Relaxed structures: Ba2PdGe

In Ba2PdGe, every Pd atom was replaced by Ni or Zn. Each began in the structure of Ba2PdGe, and the atoms and the lattice relaxed within its symmetry.

Ba2PdGe (R3m), relaxed in BEEF-vdW (VASP):
{"group": "R3m", "cell": {"a": 4.612, "c": 26.345}, "sites": [["Ba", "3a", 0, 0, 0.8413], ["Ba", "3a", 0, 0, 0.9983], ["Ge", "3a", 0, 0, 0.2531], ["Pd", "3a", 0, 0, 0.5865]]}

Ba2PdGe (R3m), relaxed in optB86b-vdW (VASP):
{"group": "R3m", "cell": {"a": 4.502, "c": 25.586}, "sites": [["Ba", "3a", 0, 0, 0.161], ["Ba", "3a", 0, 0, 0.9994], ["Ge", "3a", 0, 0, 0.7469], ["Pd", "3a", 0, 0, 0.4135]]}

Ba2PdGe (R3m), relaxed in r2SCAN+rVV10 (our DFT code):
{"group": "R3m", "cell": {"a": 4.499, "c": 26.372}, "sites": [["Ba", "3a", 0, 0, 0.0012], ["Ba", "3a", 0, 0, 0.1592], ["Ge", "3a", 0, 0, 0.7469], ["Pd", "3a", 0, 0, 0.4135]]}

Ba2PdGe (R3m), relaxed in HSE06 (our DFT code):
{"group": "R3m", "cell": {"a": 4.558, "c": 26.808}, "sites": [["Ba", "3a", 0, 0, 0.8436], ["Ba", "3a", 0, 0, 0.996], ["Ge", "3a", 0, 0, 0.2531], ["Pd", "3a", 0, 0, 0.5865]]}

Ba2PdGe (R3m), relaxed in HSE12 (our DFT code):
{"group": "R3m", "cell": {"a": 4.563, "c": 26.902}, "sites": [["Ba", "3a", 0, 0, 0.0045], ["Ba", "3a", 0, 0, 0.1559], ["Ge", "3a", 0, 0, 0.7469], ["Pd", "3a", 0, 0, 0.4135]]}

Ba2NiGe (R3m), relaxed in BEEF-vdW (VASP):
{"group": "R3m", "cell": {"a": 4.401, "c": 26.503}, "sites": [["Ba", "3a", 0, 0, 0.8399], ["Ba", "3a", 0, 0, 0.9997], ["Ge", "3a", 0, 0, 0.2531], ["Ni", "3a", 0, 0, 0.5865]]}

Ba2NiGe (R3m), relaxed in optB86b-vdW (VASP):
{"group": "R3m", "cell": {"a": 4.296, "c": 25.883}, "sites": [["Ba", "3a", 0, 0, 0.0017], ["Ba", "3a", 0, 0, 0.8379], ["Ge", "3a", 0, 0, 0.2531], ["Ni", "3a", 0, 0, 0.5865]]}

Ba2NiGe (R3m), relaxed in r2SCAN+rVV10 (our DFT code):
{"group": "R3m", "cell": {"a": 4.295, "c": 26.501}, "sites": [["Ba", "3a", 0, 0, 0.0003], ["Ba", "3a", 0, 0, 0.8393], ["Ge", "3a", 0, 0, 0.2531], ["Ni", "3a", 0, 0, 0.5865]]}

Ba2NiGe (R3m), relaxed in HSE06 (our DFT code):
{"group": "R3m", "cell": {"a": 4.372, "c": 26.86}, "sites": [["Ba", "3a", 0, 0, 0.0031], ["Ba", "3a", 0, 0, 0.1573], ["Ge", "3a", 0, 0, 0.7469], ["Ni", "3a", 0, 0, 0.4135]]}

Ba2NiGe (R3m), relaxed in HSE12 (our DFT code):
{"group": "R3m", "cell": {"a": 4.377, "c": 26.925}, "sites": [["Ba", "3a", 0, 0, 0.0037], ["Ba", "3a", 0, 0, 0.1567], ["Ge", "3a", 0, 0, 0.7469], ["Ni", "3a", 0, 0, 0.4135]]}

Ba2ZnGe (R3m), relaxed in PBEsol (our DFT code):
{"group": "R3m", "cell": {"a": 4.354, "c": 26.509}, "sites": [["Ba", "3a", 0, 0, 0.0073], ["Ba", "3a", 0, 0, 0.8324], ["Ge", "3a", 0, 0, 0.253], ["Zn", "3a", 0, 0, 0.5864]]}

Ba2ZnGe (R3m), relaxed in BEEF-vdW (VASP):
{"group": "R3m", "cell": {"a": 4.486, "c": 26.912}, "sites": [["Ba", "3a", 0, 0, 0.008], ["Ba", "3a", 0, 0, 0.8318], ["Ge", "3a", 0, 0, 0.2529], ["Zn", "3a", 0, 0, 0.5864]]}

Ba2ZnGe (R3m), relaxed in optB86b-vdW (VASP):
{"group": "R3m", "cell": {"a": 4.389, "c": 26.418}, "sites": [["Ba", "3a", 0, 0, 0.0085], ["Ba", "3a", 0, 0, 0.8313], ["Ge", "3a", 0, 0, 0.2531], ["Zn", "3a", 0, 0, 0.5863]]}

Ba2ZnGe (R3m), relaxed in r2SCAN+rVV10 (our DFT code):
{"group": "R3m", "cell": {"a": 4.391, "c": 26.907}, "sites": [["Ba", "3a", 0, 0, 0.1673], ["Ba", "3a", 0, 0, 0.993], ["Ge", "3a", 0, 0, 0.747], ["Zn", "3a", 0, 0, 0.4136]]}

Ba2ZnGe (R3m), relaxed in HSE06 (our DFT code):
{"group": "R3m", "cell": {"a": 4.453, "c": 27.077}, "sites": [["Ba", "3a", 0, 0, 0.1671], ["Ba", "3a", 0, 0, 0.9931], ["Ge", "3a", 0, 0, 0.747], ["Zn", "3a", 0, 0, 0.4136]]}

Ba2ZnGe (R3m), relaxed in HSE12 (our DFT code):
{"group": "R3m", "cell": {"a": 4.453, "c": 27.069}, "sites": [["Ba", "3a", 0, 0, 0.1672], ["Ba", "3a", 0, 0, 0.993], ["Ge", "3a", 0, 0, 0.7469], ["Zn", "3a", 0, 0, 0.4137]]}

Ba2NiGe (R3m), held on the lattice of Ba2PdGe, relaxed in r2SCAN (our DFT code):
{"group": "R3m", "cell": {"a": 4.533, "c": 26.799}, "sites": [["Ba", "3a", 0, 0, 0.8441], ["Ba", "3a", 0, 0, 0.9955], ["Ge", "3a", 0, 0, 0.2531], ["Ni", "3a", 0, 0, 0.5865]]}

Ba2NiGe (R3m), held on the lattice of Ba2PdGe, relaxed in PBEsol (our DFT code):
{"group": "R3m", "cell": {"a": 4.476, "c": 25.915}, "sites": [["Ba", "3a", 0, 0, 0.8433], ["Ba", "3a", 0, 0, 0.9963], ["Ge", "3a", 0, 0, 0.2531], ["Ni", "3a", 0, 0, 0.5865]]}

Ba2NiGe (R3m), held on the lattice of Ba2PdGe, relaxed in BEEF-vdW (VASP):
{"group": "R3m", "cell": {"a": 4.612, "c": 26.348}, "sites": [["Ba", "3a", 0, 0, 0.8433], ["Ba", "3a", 0, 0, 0.9963], ["Ge", "3a", 0, 0, 0.2531], ["Ni", "3a", 0, 0, 0.5865]]}

Ba2NiGe (R3m), held on the lattice of Ba2PdGe, relaxed in optB86b-vdW (VASP):
{"group": "R3m", "cell": {"a": 4.502, "c": 25.599}, "sites": [["Ba", "3a", 0, 0, 0.0014], ["Ba", "3a", 0, 0, 0.159], ["Ge", "3a", 0, 0, 0.7469], ["Ni", "3a", 0, 0, 0.4135]]}

Ba2NiGe (R3m), held on the lattice of Ba2PdGe, relaxed in r2SCAN+rVV10 (our DFT code):
{"group": "R3m", "cell": {"a": 4.499, "c": 26.373}, "sites": [["Ba", "3a", 0, 0, 0.003], ["Ba", "3a", 0, 0, 0.1574], ["Ge", "3a", 0, 0, 0.7469], ["Ni", "3a", 0, 0, 0.4135]]}

Ba2NiGe (R3m), held on the lattice of Ba2PdGe, relaxed in HSE06 (our DFT code):
{"group": "R3m", "cell": {"a": 4.558, "c": 26.811}, "sites": [["Ba", "3a", 0, 0, 0.8455], ["Ba", "3a", 0, 0, 0.9941], ["Ge", "3a", 0, 0, 0.2531], ["Ni", "3a", 0, 0, 0.5865]]}

Ba2NiGe (R3m), held on the lattice of Ba2PdGe, relaxed in HSE12 (our DFT code):
{"group": "R3m", "cell": {"a": 4.563, "c": 26.908}, "sites": [["Ba", "3a", 0, 0, 0.8461], ["Ba", "3a", 0, 0, 0.9935], ["Ge", "3a", 0, 0, 0.2531], ["Ni", "3a", 0, 0, 0.5865]]}
